Relaxed structures: Ti8Si7Ge

One point defect at a time was put into Ti8Si7Ge: Si vacancy (site 4 of 5); Ti vacancy (site 3 of 3); H interstitial. The perfect cell has 32 atoms. Its lattice was held, and the atoms relaxed.

Ti8Si7Ge (C2/m), relaxed in PBEsol:
{"group": "C2/m", "cell": {"a": 8.407, "b": 7.218, "c": 7.57, "beta": 92.5}, "sites": [["Ge", "2a", 0, 0, 0], ["Si", "2b", 0, 0.5, 0], ["Si", "2c", 0, 0, 0.5], ["Si", "2d", 0, 0.5, 0.5], ["Si", "4e", 0.25, 0.25, 0], ["Si", "4f", 0.25, 0.25, 0.5], ["Ti", "4i", 0.2492, 0, 0.2518], ["Ti", "4i", 0.2498, 0.5, 0.2512], ["Ti", "8j", 0.0008, 0.2534, 0.747]]}

A neutral Si vacancy (site 4 of 5) in Ti8Si7Ge (C2/m), 32-atom cell, relaxed in PBEsol:
31
Lattice="0 7.2177 0 -8.4046 0 -0.187 -4.0398 -3.6088 7.4746" pbc="T T T"
Ti -4.008 7.209 -0.087
Si -8.171 1.806 1.65
Si -8.178 5.409 1.689
Si -6.05 0 1.757
Si -3.921 1.809 1.824
Ge -6.05 3.609 1.757
Ge -1.847 0 1.85
Si -1.847 3.609 1.85
Si -3.928 5.411 1.863
Ti -10.18 -1.826 3.625
Ti -8.091 0.009 3.6
Ti -10.186 1.826 3.567
Ti -8.09 3.6 3.605
Ti -5.981 -1.782 3.701
Ti -5.986 1.784 3.653
Ti -3.882 0.015 3.761
Ti -3.884 3.596 3.761
Si -10.161 0.01 5.449
Si -8.069 -1.804 5.494
Si -5.973 0.012 5.538
Si -8.069 1.804 5.494
Si -10.166 3.596 5.45
Si -5.978 3.599 5.538
Si -3.867 1.804 5.587
Ti -12.254 0.013 7.227
Ti -12.257 3.594 7.227
Ti -10.158 -1.827 7.287
Ti -10.153 1.825 7.335
Ti -5.959 -1.783 7.363
Ti -8.049 0.009 7.383
Ti -5.953 1.783 7.421

A neutral Ti vacancy (site 3 of 3) in Ti8Si7Ge (C2/m), 32-atom cell, relaxed in PBEsol:
31
Lattice="0 7.2177 0 -8.4046 0 -0.187 -4.0398 -3.6088 7.4746" pbc="T T T"
Ti -3.993 3.609 -0.039
Si -8.147 1.809 1.732
Ge -6.125 3.609 1.722
Si -8.147 5.409 1.732
Si -6.029 0 1.764
Si -3.954 1.773 1.761
Si -3.954 5.445 1.761
Ge -1.802 0 1.863
Si -1.766 3.609 1.851
Ti -10.208 -1.815 3.584
Ti -10.208 1.815 3.584
Ti -3.924 3.609 3.566
Ti -6.015 -1.783 3.68
Ti -8.091 0 3.668
Ti -3.936 0 3.673
Ti -6.015 1.783 3.68
Ti -8.09 3.609 3.744
Si -10.282 3.609 5.402
Si -10.116 0 5.475
Si -5.908 3.609 5.539
Si -3.882 -1.865 5.552
Si -8.063 -1.769 5.559
Si -5.985 0 5.582
Si -8.063 1.769 5.559
Si -3.882 1.865 5.552
Ti -12.224 0 7.217
Ti -10.28 -1.879 7.279
Ti -10.28 1.879 7.279
Ti -8.027 3.609 7.345
Ti -5.79 -1.821 7.428
Ti -5.79 1.821 7.428

A neutral H interstitial in Ti8Si7Ge (C2/m), 32-atom cell, relaxed in PBEsol:
33
Lattice="0 7.2177 0 -8.4046 0 -0.187 -4.0398 -3.6088 7.4746" pbc="T T T"
Ti -4.028 0 -0.089
Ti -8.311 3.609 -0.094
Si -6.022 0 1.696
Si -8.16 1.773 1.701
Ge -6.046 3.609 1.703
Si -8.16 5.444 1.701
Ge -1.911 0 1.819
Si -3.97 1.838 1.772
Si -3.97 5.379 1.772
Si -1.902 3.609 1.881
Ti -8.087 3.609 3.54
Ti -10.152 -1.729 3.614
Ti -7.854 0 3.573
Ti -3.962 0 3.628
Ti -10.152 1.729 3.614
Ti -5.928 1.868 3.656
Ti -3.836 3.609 3.733
Ti -5.928 5.35 3.656
H -9.553 0 4.056
Si -10.123 3.609 5.415
Si -8.051 -1.821 5.458
Si -10.582 0 5.51
Si -5.946 0 5.534
Si -8.051 1.821 5.458
Si -6.048 3.609 5.532
Si -3.947 -1.787 5.588
Si -3.947 1.787 5.588
Ti -10.149 -1.787 7.246
Ti -10.149 1.787 7.246
Ti -8.033 0 7.304
Ti -12.228 3.609 7.263
Ti -5.97 -1.817 7.404
Ti -5.97 1.817 7.404
